Relaxed structures from a DFT study of As on Hf's site in HfSiO4 (I41/amd)

They can include metastable forms and reference structures, such as a clean host or a free molecule. Learned potentials proposed many of the starting structures, and made any amorphous part.

A periodic cell (AsHf15O64Si16, charge -3), relaxed in r2SCAN:
96
Lattice="6.5812 -6.5812 5.9708 6.5812 6.5812 5.9708 -6.5812 -6.5812 5.9708" pbc="T T T"
O -1.233 -1.648 2.679
O 1.232 -1.648 2.68
Si 0 -1.646 3.731
Hf 3.305 1.662 3.728
O 3.327 -2.864 4.159
O 3.327 -0.428 4.16
O 0 -2.878 4.783
O 0 -0.414 4.782
Hf -0.001 -4.963 5.216
Si 3.301 -1.646 5.253
O -4.501 -4.936 5.631
O -2.077 -4.935 5.64
O 2.077 -4.937 5.638
O 4.502 -4.935 5.63
O 2.078 1.644 5.637
O 4.502 1.643 5.63
O 2.022 -1.646 6.255
O 4.416 -1.646 6.426
Si -3.298 -4.93 6.718
Si 3.298 -4.931 6.716
Hf 0 -1.645 6.695
As 6.589 -1.647 6.692
Si 3.297 1.638 6.716
Hf 6.583 4.937 6.738
O 6.583 -3.812 7
O 6.582 0.519 7.001
O 0 -6.138 7.148
O 0.001 -3.718 7.082
O 6.581 -6.207 7.179
O 6.581 2.914 7.179
O -3.29 -6.151 7.795
O 3.29 -6.15 7.795
O -3.297 -3.723 7.801
O 3.296 -3.725 7.801
O 3.296 0.432 7.8
O 3.29 2.857 7.795
Hf -3.262 -8.228 8.218
Hf 3.262 -8.227 8.221
Si 0 -4.902 8.203
Si 6.582 -4.924 8.177
Hf 3.304 -1.646 8.242
Si 6.582 1.631 8.177
O -1.225 -8.228 8.585
O 1.224 -8.227 8.584
O -1.202 -1.647 8.61
O 1.204 -1.647 8.61
O 5.108 -1.645 9.053
O 8.059 -1.644 9.06
O -1.249 -4.784 9.227
O 1.248 -4.785 9.227
O 5.365 -4.898 9.272
O 7.798 -4.898 9.273
O 5.364 1.606 9.272
O 7.798 1.606 9.274
Si 0 -8.227 9.739
Hf 3.275 -4.919 9.704
Si 0.001 -1.647 9.701
Si 6.582 -1.646 9.69
Hf 3.273 1.626 9.703
Hf 9.889 1.627 9.699
O 3.254 -9.445 10.131
O 3.255 -7.009 10.131
O 3.154 -2.892 10.175
O 10.012 -2.891 10.174
O 3.154 -0.4 10.175
O 10.013 -0.402 10.175
O -0.001 -9.725 10.33
O -0.002 -6.729 10.329
O 6.581 -2.873 10.833
O 0 -2.848 10.795
O 0 -0.446 10.795
O 6.58 -0.42 10.834
Hf 0.001 -11.514 11.163
Si 3.28 -8.227 11.224
Hf 0.002 -4.942 11.164
Hf 6.58 -4.91 11.187
Si 3.261 -1.646 11.203
Si 9.902 -1.646 11.204
O 2.079 -4.938 11.602
O 4.505 -4.938 11.61
O 4.56 -8.228 12.226
O 2.074 -1.646 12.32
O 4.494 -1.646 12.263
O 8.668 -1.646 12.262
O 11.089 -1.647 12.322
O 2.165 -8.227 12.397
Si 3.284 -4.944 12.687
Hf 6.579 -1.647 12.696
O 6.583 -6.156 13.052
O 6.582 -3.736 13.119
O 3.285 -6.15 13.771
O 3.291 -3.724 13.766
Hf 3.281 -8.227 14.208
Si 6.582 -4.972 14.174
O 5.334 -5.089 15.198
O 7.83 -5.089 15.198

A periodic cell (AsHf15O64Si16, charge +1), relaxed in HSE06:
96
Lattice="6.5812 -6.5812 5.9708 6.5812 6.5812 5.9708 -6.5812 -6.5812 5.9708" pbc="T T T"
O -1.214 -1.648 2.652
O 1.214 -1.648 2.651
Si 0 -1.65 3.721
Hf 3.301 1.639 3.742
O 3.403 -2.859 4.177
O 3.409 -0.441 4.175
O 0 -2.853 4.809
O 0 -0.449 4.814
Hf 0.001 -4.933 5.241
Si 3.495 -1.649 5.252
O -4.513 -4.935 5.64
O -2.087 -4.926 5.647
O 2.087 -4.926 5.647
O 4.514 -4.934 5.641
O 2.087 1.626 5.648
O 4.513 1.634 5.639
O 2.26 -1.649 6.321
O 4.776 -1.648 6.364
Si -3.306 -4.932 6.723
Si 3.306 -4.932 6.723
Hf 0.001 -1.65 6.684
Si 3.307 1.634 6.723
Hf 6.581 4.935 6.719
O 0 -6.125 7.142
O 6.582 -6.006 7.114
O 0 -3.699 7.105
As 6.581 -1.656 7.125
O 6.582 2.702 7.115
O 6.582 -3.507 7.164
O 6.582 0.197 7.16
O -3.299 -6.143 7.809
O 3.299 -6.143 7.809
O -3.335 -3.712 7.795
O 3.335 -3.712 7.795
O 3.331 0.414 7.796
O 3.305 2.845 7.808
Hf -3.265 -8.231 8.221
Hf 3.265 -8.231 8.219
Si 0 -4.901 8.199
Si 6.581 -4.834 8.223
Hf 3.258 -1.649 8.245
Si 6.581 1.526 8.219
O -1.206 -8.242 8.589
O 1.206 -8.242 8.59
O -1.201 -1.65 8.602
O 1.202 -1.65 8.603
O 5.422 -1.654 8.644
O 7.741 -1.654 8.644
O 5.371 -4.877 9.293
O 7.792 -4.877 9.293
O -1.223 -4.844 9.256
O 1.223 -4.844 9.256
O 5.372 1.57 9.292
O 7.791 1.57 9.292
Si 0 -8.227 9.699
Hf 3.281 -4.943 9.711
Si 0 -1.646 9.707
Hf 3.282 1.645 9.71
Hf 9.88 1.645 9.712
Si 6.581 -1.651 9.811
O 3.178 -9.44 10.148
O 3.173 -7.022 10.146
O 3.295 -2.853 10.123
O 9.868 -2.853 10.123
O 3.294 -0.445 10.122
O 9.87 -0.445 10.122
O 0 -9.515 10.638
O 0 -6.912 10.592
O 6.581 -2.871 10.829
O 0 -2.847 10.797
O 0 -0.441 10.791
O 6.581 -0.432 10.829
Hf 0 -11.479 11.134
Hf -0.001 -4.969 11.131
Si 3.086 -8.231 11.224
Hf 6.582 -4.95 11.213
Si 3.282 -1.649 11.212
Si 9.881 -1.649 11.212
O 4.494 -4.956 11.619
O 2.068 -4.947 11.609
O 1.806 -8.229 12.334
O 4.322 -8.23 12.292
O 2.069 -1.648 12.282
O 4.497 -1.648 12.279
O 8.665 -1.648 12.278
O 11.094 -1.648 12.282
Si 3.275 -4.948 12.693
Hf 6.582 -1.651 12.748
O 6.581 -6.183 13.084
O 6.581 -3.758 13.104
O 3.251 -6.167 13.767
O 3.277 -3.737 13.779
Hf 3.323 -8.231 14.217
Si 6.582 -4.974 14.17
O 5.361 -5.012 15.231
O 7.802 -5.012 15.231

A periodic cell (AsHf15O64Si16, net moment 1 μB), relaxed in HSE06:
96
Lattice="6.5812 -6.5812 5.9708 6.5812 6.5812 5.9708 -6.5812 -6.5812 5.9708" pbc="T T T"
O -1.214 -1.647 2.65
O 1.214 -1.648 2.651
Si 0 -1.649 3.722
Hf 3.302 1.641 3.739
O 3.323 -2.857 4.162
O 3.324 -0.442 4.162
O 0 -2.858 4.802
O 0 -0.44 4.803
Hf -0.001 -4.927 5.24
Si 3.35 -1.649 5.246
O -4.503 -4.942 5.642
O -2.081 -4.936 5.649
O 2.081 -4.936 5.649
O 4.503 -4.941 5.642
O 2.08 1.636 5.649
O 4.503 1.643 5.642
O 2.108 -1.648 6.304
O 4.526 -1.651 6.379
Si -3.296 -4.94 6.723
Si 3.296 -4.939 6.723
Hf -0.001 -1.651 6.699
Si 3.296 1.641 6.722
Hf 6.581 4.93 6.719
O 0.001 -6.135 7.143
O 6.582 -6.09 7.129
O 0.001 -3.715 7.123
As 6.583 -1.655 7.063
O 6.582 2.795 7.131
O 6.583 -3.636 7.16
O 6.583 0.342 7.157
O -3.297 -6.15 7.803
O 3.297 -6.15 7.803
O -3.3 -3.729 7.799
O 3.299 -3.728 7.799
O 3.298 0.43 7.8
O 3.296 2.852 7.802
Hf -3.276 -8.231 8.214
Hf 3.276 -8.231 8.217
Si 0 -4.918 8.211
Si 6.582 -4.899 8.223
Hf 3.262 -1.649 8.207
Si 6.582 1.601 8.221
O -1.209 -8.234 8.611
O 1.209 -8.234 8.61
O 5.412 -1.652 8.628
O 7.751 -1.652 8.628
O -1.203 -1.649 8.621
O 1.204 -1.649 8.621
O -1.22 -4.885 9.271
O 1.221 -4.885 9.271
O 5.371 -4.914 9.297
O 7.793 -4.915 9.297
O 5.372 1.617 9.298
O 7.792 1.617 9.298
Si 0 -8.23 9.72
Hf 3.282 -4.941 9.71
Si 0 -1.649 9.715
Hf 3.287 1.643 9.71
Hf 9.878 1.643 9.709
Si 6.581 -1.649 9.781
O 3.257 -9.439 10.133
O 3.256 -7.022 10.133
O 3.312 -2.855 10.116
O 9.851 -2.855 10.116
O 3.311 -0.443 10.116
O 9.851 -0.443 10.116
O 0 -6.934 10.645
O 0 -9.521 10.654
O 0 -2.857 10.794
O 6.582 -2.87 10.809
O 0 -0.439 10.793
O 6.582 -0.428 10.808
Hf 0 -11.475 11.17
Si 3.231 -8.231 11.216
Hf -0.001 -4.984 11.172
Hf 6.58 -4.954 11.211
Si 3.295 -1.649 11.2
Si 9.868 -1.649 11.2
O 2.078 -4.938 11.613
O 4.501 -4.945 11.62
O 2.055 -8.232 12.35
O 4.472 -8.229 12.275
O 2.079 -1.648 12.27
O 4.506 -1.649 12.275
O 8.657 -1.649 12.276
O 11.083 -1.648 12.271
Si 3.285 -4.94 12.693
Hf 6.581 -1.647 12.741
O 6.582 -6.166 13.095
O 6.582 -3.744 13.112
O 3.283 -6.151 13.77
O 3.285 -3.73 13.773
Hf 3.321 -8.231 14.178
Si 6.581 -4.96 14.182
O 5.361 -4.991 15.242
O 7.802 -4.991 15.243

A periodic cell (AsHf15O64Si16, charge -1), relaxed in HSE06:
96
Lattice="6.5812 -6.5812 5.9708 6.5812 6.5812 5.9708 -6.5812 -6.5812 5.9708" pbc="T T T"
O -1.215 -1.647 2.661
O 1.215 -1.647 2.662
Si 0 -1.642 3.733
Hf 3.29 1.655 3.729
O 3.301 -2.849 4.149
O 3.292 -0.427 4.145
O 0 -2.856 4.806
O 0 -0.424 4.801
Hf -0.001 -4.933 5.226
Si 3.289 -1.637 5.23
O -4.495 -4.936 5.637
O -2.075 -4.927 5.645
O 2.076 -4.927 5.644
O 4.496 -4.937 5.636
O 2.077 1.65 5.643
O 4.497 1.653 5.637
O 2.058 -1.64 6.288
O 4.468 -1.627 6.333
Si -3.29 -4.929 6.718
Si 3.291 -4.929 6.717
Hf 0 -1.637 6.718
As 6.582 -1.61 6.706
Si 3.291 1.652 6.718
Hf 6.584 4.941 6.716
O 0 -6.137 7.138
O 6.58 -3.76 7.098
O 0 -3.717 7.132
O 6.582 0.468 7.103
O 6.58 2.875 7.144
O 6.581 -6.172 7.154
O -3.293 -6.145 7.791
O 3.293 -6.143 7.792
O -3.284 -3.722 7.798
O 3.286 -3.723 7.798
O 3.286 0.447 7.8
O 3.293 2.866 7.791
Hf -3.29 -8.221 8.208
Hf 3.288 -8.22 8.212
Si 0 -4.925 8.213
Si 6.582 -4.933 8.204
Hf 3.318 -1.637 8.201
Si 6.582 1.648 8.208
O -1.215 -8.213 8.606
O 1.214 -8.213 8.605
O -1.214 -1.638 8.626
O 1.214 -1.638 8.624
O 5.33 -1.635 8.706
O 7.834 -1.636 8.708
O -1.217 -4.919 9.282
O 1.217 -4.918 9.28
O 5.371 -4.925 9.289
O 7.792 -4.925 9.29
O 5.369 1.647 9.288
O 7.793 1.648 9.29
Si 0 -8.224 9.691
Hf 3.29 -4.926 9.707
Si 0.001 -1.637 9.703
Si 6.582 -1.639 9.712
Hf 3.284 1.648 9.706
Hf 9.877 1.649 9.701
O 3.283 -9.431 10.119
O 3.291 -7.008 10.116
O 3.274 -2.858 10.126
O 9.891 -2.857 10.127
O 3.274 -0.421 10.127
O 9.89 -0.422 10.127
O -0.001 -9.476 10.693
O -0.001 -6.981 10.715
O -0.001 -2.854 10.778
O 6.581 -2.852 10.801
O 0 -0.426 10.783
O 6.581 -0.425 10.801
Hf 0.002 -11.484 11.212
Si 3.293 -8.218 11.2
Hf 0.004 -4.951 11.204
Hf 6.58 -4.927 11.197
Si 3.285 -1.64 11.192
Si 9.878 -1.639 11.193
O 2.084 -4.927 11.609
O 4.506 -4.932 11.615
O 2.113 -8.209 12.302
O 4.525 -8.221 12.257
O 2.08 -1.64 12.277
O 4.499 -1.638 12.266
O 8.664 -1.638 12.267
O 11.084 -1.64 12.278
Si 3.291 -4.929 12.688
Hf 6.581 -1.64 12.688
O 6.582 -6.14 13.098
O 6.582 -3.719 13.113
O 3.296 -6.134 13.77
O 3.29 -3.714 13.762
Hf 3.262 -8.218 14.167
Si 6.582 -4.936 14.185
O 7.8 -4.949 15.25
O 5.364 -4.949 15.25

A periodic cell (AsHf15O64Si16, charge -2, net moment 1 μB), relaxed in HSE06:
96
Lattice="6.5812 -6.5812 5.9708 6.5812 6.5812 5.9708 -6.5812 -6.5812 5.9708" pbc="T T T"
O -1.222 -1.64 2.673
O 1.223 -1.64 2.674
Si 0 -1.64 3.732
Hf 3.298 1.659 3.73
O 3.317 -2.85 4.154
O 3.316 -0.428 4.153
O 0 -2.862 4.792
O 0 -0.417 4.792
Hf -0.001 -4.941 5.225
Si 3.302 -1.639 5.244
O -4.499 -4.928 5.635
O -2.079 -4.924 5.645
O 2.08 -4.924 5.644
O 4.499 -4.928 5.634
O 2.08 1.646 5.644
O 4.5 1.649 5.634
O 2.045 -1.639 6.269
O 4.448 -1.637 6.383
Si -3.296 -4.924 6.718
Si 3.296 -4.924 6.717
Hf -0.001 -1.639 6.71
As 6.582 -1.635 6.718
Si 3.296 1.646 6.717
Hf 6.583 4.942 6.726
O 0.001 -6.128 7.149
O 6.581 -3.774 7.053
O 0.001 -3.713 7.107
O 6.581 0.493 7.053
O 6.581 -6.177 7.167
O 6.581 2.896 7.166
O -3.296 -6.141 7.791
O 3.296 -6.14 7.791
O -3.293 -3.72 7.8
O 3.293 -3.721 7.8
O 3.293 0.443 7.801
O 3.296 2.862 7.791
Hf -3.28 -8.221 8.208
Hf 3.28 -8.22 8.211
Si 0 -4.905 8.209
Si 6.582 -4.92 8.192
Hf 3.318 -1.639 8.231
Si 6.582 1.64 8.192
O -1.22 -8.22 8.562
O 1.22 -8.22 8.562
O -1.208 -1.639 8.619
O 1.208 -1.639 8.618
O 5.222 -1.639 8.919
O 7.941 -1.639 8.919
O 5.37 -4.905 9.282
O 7.793 -4.905 9.283
O -1.231 -4.845 9.253
O 1.232 -4.845 9.253
O 5.37 1.626 9.281
O 7.793 1.626 9.282
Si 0 -8.22 9.657
Hf 3.284 -4.922 9.705
Si 0 -1.639 9.703
Si 6.582 -1.64 9.749
Hf 3.283 1.644 9.705
Hf 9.88 1.644 9.701
O 3.265 -9.432 10.125
O 3.266 -7.008 10.124
O 3.207 -2.871 10.153
O 9.957 -2.87 10.153
O 3.207 -0.407 10.153
O 9.956 -0.408 10.153
O 0 -9.579 10.488
O 0 -6.86 10.487
O 6.582 -2.86 10.844
O 0 -2.847 10.787
O 0 -0.431 10.788
O 6.582 -0.419 10.844
Hf 0.002 -11.483 11.178
Si 3.281 -8.22 11.214
Hf 0.002 -4.956 11.177
Hf 6.58 -4.92 11.196
Si 3.267 -1.639 11.197
Si 9.897 -1.639 11.198
O 2.082 -4.933 11.606
O 4.502 -4.935 11.616
O 4.537 -8.221 12.239
O 2.074 -1.639 12.299
O 4.489 -1.639 12.256
O 8.674 -1.639 12.257
O 11.089 -1.639 12.3
O 2.133 -8.218 12.352
Si 3.285 -4.935 12.689
Hf 6.58 -1.639 12.688
O 6.582 -6.146 13.078
O 6.582 -3.732 13.121
O 3.289 -6.139 13.771
O 3.285 -3.718 13.762
Hf 3.264 -8.22 14.198
Si 6.581 -4.954 14.18
O 5.35 -5.013 15.224
O 7.813 -5.013 15.224

A periodic cell (AsHf15O64Si16, charge -3), relaxed in HSE06:
96
Lattice="6.5812 -6.5812 5.9708 6.5812 6.5812 5.9708 -6.5812 -6.5812 5.9708" pbc="T T T"
O -1.226 -1.64 2.684
O 1.225 -1.64 2.684
Si -0.001 -1.64 3.739
Hf 3.312 1.661 3.735
O 3.341 -2.847 4.162
O 3.341 -0.431 4.161
O -0.001 -2.871 4.786
O -0.001 -0.409 4.787
Hf -0.001 -4.977 5.198
Si 3.317 -1.638 5.26
O -2.088 -4.939 5.635
O 2.089 -4.94 5.633
O 2.09 1.661 5.634
O -4.511 -4.888 5.651
O 4.512 -4.887 5.65
O 4.513 1.607 5.65
O 2.021 -1.64 6.238
O 4.411 -1.636 6.45
Si -3.296 -4.923 6.719
Si 3.297 -4.923 6.718
Hf -0.001 -1.638 6.694
Si 3.298 1.644 6.718
Hf 6.582 4.942 6.729
As 6.587 -1.625 6.95
O 0.001 -6.142 7.104
O 6.583 -3.771 7.08
O 0.001 -3.726 7.098
O 6.583 0.492 7.077
O 6.581 -6.18 7.166
O 6.581 2.899 7.163
O -3.3 -6.145 7.786
O 3.3 -6.144 7.786
O -3.264 -3.729 7.811
O 3.263 -3.73 7.811
O 3.264 0.452 7.811
O 3.3 2.866 7.785
Hf -3.272 -8.221 8.199
Hf 3.271 -8.221 8.202
Si 0 -4.929 8.185
Si 6.582 -4.935 8.195
Hf 3.251 -1.639 8.244
Si 6.582 1.656 8.195
O -1.217 -8.22 8.521
O 1.217 -8.22 8.52
O -1.181 -1.638 8.602
O 1.183 -1.639 8.602
O -1.225 -4.882 9.237
O 1.226 -4.881 9.237
O 4.974 -1.648 9.165
O 8.196 -1.648 9.177
O 5.362 -4.921 9.274
O 7.801 -4.921 9.276
O 5.361 1.641 9.273
O 7.802 1.641 9.274
Si 6.584 -1.639 9.506
Si 0 -8.219 9.624
Hf 3.27 -4.92 9.709
Si 0.001 -1.637 9.712
Hf 3.269 1.642 9.707
Hf 9.894 1.643 9.704
O 3.238 -9.429 10.134
O 3.239 -7.011 10.133
O 3.053 -2.904 10.189
O 10.115 -2.905 10.19
O 3.058 -0.375 10.187
O 10.11 -0.375 10.188
O 0 -9.564 10.476
O 0 -6.873 10.473
O 6.581 -2.858 10.737
O 6.581 -0.421 10.734
O 0 -2.854 10.783
O 0 -0.422 10.785
Hf 0.001 -11.441 11.171
Si 3.262 -8.219 11.232
Hf 0.001 -4.994 11.167
Hf 6.58 -4.883 11.171
Si 3.238 -1.64 11.176
Si 9.925 -1.64 11.176
O 2.069 -4.973 11.621
O 4.493 -4.921 11.606
O 4.557 -8.221 12.21
O 4.479 -1.639 12.216
O 8.684 -1.639 12.216
O 2.072 -1.638 12.324
O 11.089 -1.638 12.325
O 2.167 -8.217 12.423
Hf 6.58 -1.64 12.566
Si 3.284 -4.937 12.69
O 6.582 -6.133 13.07
O 6.582 -3.717 13.076
O 3.316 -6.131 13.782
O 3.281 -3.715 13.756
Hf 3.332 -8.22 14.215
Si 6.582 -4.931 14.158
O 5.355 -4.976 15.209
O 7.808 -4.976 15.209

A periodic cell (AsHf15O64Si16, net moment 1 μB), relaxed in HSE06:
96
Lattice="6.5812 -6.5812 5.9708 6.5812 6.5812 5.9708 -6.5812 -6.5812 5.9708" pbc="T T T"
O -1.21 -1.626 2.667
O 1.21 -1.626 2.667
Si 0 -1.63 3.747
Hf 3.295 1.659 3.735
O 3.314 -2.854 4.139
O 3.327 -0.428 4.149
O 0 -2.844 4.822
O -0.001 -0.416 4.818
Hf 0.001 -4.939 5.223
Si 3.334 -1.646 5.218
O -4.507 -4.918 5.641
O -2.082 -4.927 5.639
O 2.083 -4.927 5.639
O 4.508 -4.917 5.642
O 2.077 1.644 5.638
O 4.5 1.65 5.64
O 4.592 -1.679 6.288
O 2.136 -1.637 6.306
As 6.583 -1.733 6.4
Si -3.293 -4.926 6.719
Si 3.294 -4.926 6.719
Hf 0.001 -1.637 6.726
Si 3.29 1.645 6.717
Hf 6.581 4.944 6.736
O 0 -6.145 7.136
O 6.582 -6.089 7.133
O 0 -3.718 7.138
O 6.583 -3.661 7.054
O 6.581 0.446 7.072
O 6.583 2.864 7.152
O -3.297 -6.142 7.794
O 3.298 -6.143 7.793
O -3.286 -3.719 7.8
O 3.285 -3.719 7.8
O 3.294 0.435 7.797
O 3.291 2.862 7.791
Hf -3.302 -8.221 8.204
Hf 3.303 -8.221 8.201
Si 0.001 -4.933 8.213
Si 6.582 -4.854 8.196
Hf 3.336 -1.642 8.237
Si 6.582 1.612 8.2
O -1.22 -8.223 8.603
O 1.221 -8.223 8.604
O -1.212 -1.643 8.619
O 1.212 -1.643 8.62
O 7.869 -1.648 8.749
O 5.292 -1.649 8.752
O -1.208 -4.952 9.294
O 1.208 -4.952 9.295
O 5.37 -4.878 9.272
O 7.793 -4.879 9.272
O 5.372 1.635 9.286
O 7.792 1.634 9.285
Si 0 -8.202 9.636
Hf 3.287 -4.922 9.702
Si 0 -1.652 9.696
Si 6.581 -1.635 9.69
Hf 3.298 1.644 9.698
Hf 9.865 1.644 9.701
O 3.269 -9.435 10.11
O 3.256 -7.01 10.119
O 3.238 -2.859 10.14
O 9.924 -2.859 10.139
O 3.241 -0.418 10.139
O 9.921 -0.417 10.139
O 0.001 -9.389 10.788
O 0.001 -7.049 10.787
O 0.001 -2.852 10.791
O 6.583 -2.843 10.803
O 0.001 -0.438 10.784
O 6.582 -0.424 10.797
Hf 0 -11.558 11.187
Si 3.248 -8.227 11.189
Hf -0.001 -4.919 11.222
Hf 6.583 -4.908 11.193
Si 3.271 -1.639 11.201
Si 9.893 -1.639 11.201
O 2.082 -4.933 11.61
O 4.505 -4.936 11.608
O 1.989 -8.259 12.258
O 4.445 -8.218 12.278
O 2.066 -1.634 12.291
O 4.489 -1.639 12.27
O 8.674 -1.638 12.269
O 11.098 -1.634 12.29
Hf 6.583 -1.637 12.643
Si 3.292 -4.936 12.688
O 6.581 -6.141 13.108
O 6.581 -3.713 13.105
O 3.289 -6.146 13.767
O 3.29 -3.72 13.762
Hf 3.245 -8.223 14.211
Si 6.582 -4.927 14.177
O 5.376 -4.913 15.264
O 7.787 -4.913 15.265

A periodic cell (AsHf15O64Si16, charge +1), relaxed in DD-RSH-CAM:
96
Lattice="6.5812 -6.5812 5.9708 6.5812 6.5812 5.9708 -6.5812 -6.5812 5.9708" pbc="T T T"
O -1.207 -1.647 2.653
O 1.207 -1.647 2.652
Si 0 -1.649 3.721
Hf 3.303 1.638 3.741
O 3.419 -2.851 4.181
O 3.423 -0.448 4.18
O 0 -2.844 4.811
O 0 -0.457 4.814
Hf 0.001 -4.932 5.244
Si 3.52 -1.649 5.256
O -4.507 -4.93 5.64
O -2.096 -4.924 5.649
O 2.096 -4.924 5.649
O 4.507 -4.93 5.641
O 2.096 1.625 5.65
O 4.507 1.63 5.64
O 2.291 -1.649 6.323
O 4.801 -1.648 6.365
Si -3.308 -4.931 6.723
Si 3.308 -4.931 6.723
Hf 0.001 -1.65 6.687
Si 3.308 1.632 6.723
Hf 6.581 4.937 6.714
O 0 -6.113 7.14
O 6.581 -5.977 7.112
O 0 -3.702 7.106
O 6.581 2.674 7.111
O 6.582 -3.483 7.18
As 6.582 -1.652 7.163
O 6.581 0.177 7.182
O -3.302 -6.135 7.808
O 3.302 -6.135 7.808
O -3.336 -3.719 7.795
O 3.336 -3.719 7.795
O 3.334 0.421 7.795
O 3.306 2.837 7.806
Hf -3.262 -8.231 8.221
Hf 3.262 -8.231 8.219
Si 0 -4.898 8.196
Si 6.581 -4.818 8.223
Hf 3.255 -1.649 8.247
Si 6.581 1.515 8.222
O -1.199 -8.238 8.578
O 1.199 -8.238 8.579
O -1.195 -1.65 8.603
O 1.195 -1.65 8.603
O 5.431 -1.652 8.653
O 7.732 -1.652 8.653
O 5.378 -4.869 9.293
O 7.784 -4.869 9.293
O -1.214 -4.842 9.253
O 1.215 -4.842 9.253
O 5.379 1.567 9.293
O 7.783 1.567 9.292
Si 0 -8.229 9.686
Hf 3.279 -4.943 9.711
Si 0 -1.647 9.707
Hf 3.279 1.645 9.711
Hf 9.883 1.645 9.712
Si 6.581 -1.651 9.819
O 3.29 -2.846 10.125
O 9.873 -2.846 10.125
O 3.289 -0.452 10.124
O 9.874 -0.452 10.124
O 3.163 -9.432 10.151
O 3.159 -7.03 10.15
O 0 -9.527 10.595
O 0 -6.917 10.569
O 6.581 -2.862 10.832
O 0 -2.842 10.794
O 0 -0.45 10.79
O 6.581 -0.439 10.832
Hf 0 -11.475 11.123
Hf 0 -4.976 11.123
Si 3.062 -8.231 11.227
Hf 6.582 -4.95 11.214
Si 3.278 -1.649 11.211
Si 9.884 -1.649 11.212
O 2.074 -4.951 11.61
O 4.485 -4.956 11.62
O 1.78 -8.23 12.336
O 4.29 -8.23 12.294
O 2.073 -1.648 12.28
O 4.487 -1.649 12.275
O 8.676 -1.649 12.275
O 11.09 -1.648 12.28
Si 3.273 -4.949 12.694
Hf 6.582 -1.651 12.749
O 6.581 -6.179 13.083
O 6.581 -3.77 13.104
O 3.247 -6.161 13.766
O 3.275 -3.744 13.777
Hf 3.326 -8.231 14.219
Si 6.581 -4.979 14.168
O 5.367 -5.023 15.225
O 7.796 -5.023 15.225

A periodic cell (AsHf15O64Si16, net moment 1 μB), relaxed in DD-RSH-CAM:
96
Lattice="6.5812 -6.5812 5.9708 6.5812 6.5812 5.9708 -6.5812 -6.5812 5.9708" pbc="T T T"
O -1.204 -1.648 2.646
O 1.204 -1.648 2.646
Si 0 -1.649 3.719
Hf 3.299 1.64 3.738
O 3.32 -2.852 4.164
O 3.322 -0.447 4.165
O 0 -2.851 4.797
O 0 -0.446 4.798
Hf 0 -4.924 5.239
Si 3.344 -1.649 5.247
O -4.498 -4.935 5.643
O 4.498 -4.935 5.643
O 4.498 1.637 5.643
O -2.088 -4.937 5.65
O 2.088 -4.937 5.65
O 2.088 1.638 5.65
O 2.1 -1.649 6.296
O 4.499 -1.651 6.388
Si -3.297 -4.938 6.722
Si 3.297 -4.939 6.722
Hf 0.001 -1.649 6.702
Si 3.297 1.64 6.722
Hf 6.582 4.932 6.709
O 0 -6.126 7.144
O 6.581 -6.065 7.129
O 0 -3.721 7.119
As 6.584 -1.656 7.139
O 6.581 2.773 7.131
O 6.582 -3.613 7.182
O 6.582 0.322 7.179
O -3.298 -6.144 7.799
O 3.298 -6.144 7.8
O -3.296 -3.735 7.799
O 3.296 -3.735 7.798
O 3.297 0.437 7.798
O 3.299 2.845 7.799
Hf -3.274 -8.23 8.219
Hf 3.274 -8.23 8.218
Si 0 -4.915 8.21
Si 6.582 -4.889 8.226
Hf 3.248 -1.649 8.198
Si 6.582 1.592 8.225
O -1.203 -8.232 8.603
O 1.203 -8.232 8.603
O 5.426 -1.65 8.633
O 7.737 -1.65 8.634
O -1.197 -1.65 8.626
O 1.198 -1.65 8.626
O -1.214 -4.877 9.267
O 1.214 -4.877 9.268
O 5.376 -4.909 9.297
O 7.787 -4.909 9.297
O 5.376 1.613 9.297
O 7.786 1.613 9.297
Si 0 -8.231 9.713
Hf 3.282 -4.941 9.709
Si 0 -1.65 9.717
Hf 3.282 1.643 9.709
Hf 9.88 1.643 9.709
Si 6.581 -1.649 9.798
O 3.261 -9.432 10.135
O 3.259 -7.029 10.136
O 3.311 -2.848 10.116
O 9.853 -2.848 10.116
O 3.311 -0.45 10.116
O 9.853 -0.45 10.116
O 0 -9.528 10.622
O 0 -6.931 10.616
O 0 -2.853 10.792
O 6.581 -2.863 10.814
O 0 -0.445 10.791
O 6.581 -0.434 10.813
Hf 0 -11.468 11.161
Si 3.237 -8.231 11.218
Hf 0.001 -4.995 11.164
Hf 6.582 -4.956 11.211
Si 3.293 -1.649 11.198
Si 9.87 -1.649 11.199
O 2.084 -4.944 11.614
O 4.494 -4.943 11.621
O 4.481 -8.23 12.268
O 2.087 -1.649 12.269
O 4.498 -1.649 12.271
O 8.665 -1.649 12.271
O 11.077 -1.649 12.269
O 2.081 -8.232 12.359
Si 3.285 -4.941 12.693
Hf 6.582 -1.649 12.751
O 6.581 -6.159 13.09
O 6.581 -3.754 13.113
O 3.285 -6.145 13.769
O 3.283 -3.736 13.77
Hf 3.334 -8.23 14.17
Si 6.581 -4.964 14.18
O 5.367 -5 15.238
O 7.795 -5 15.238
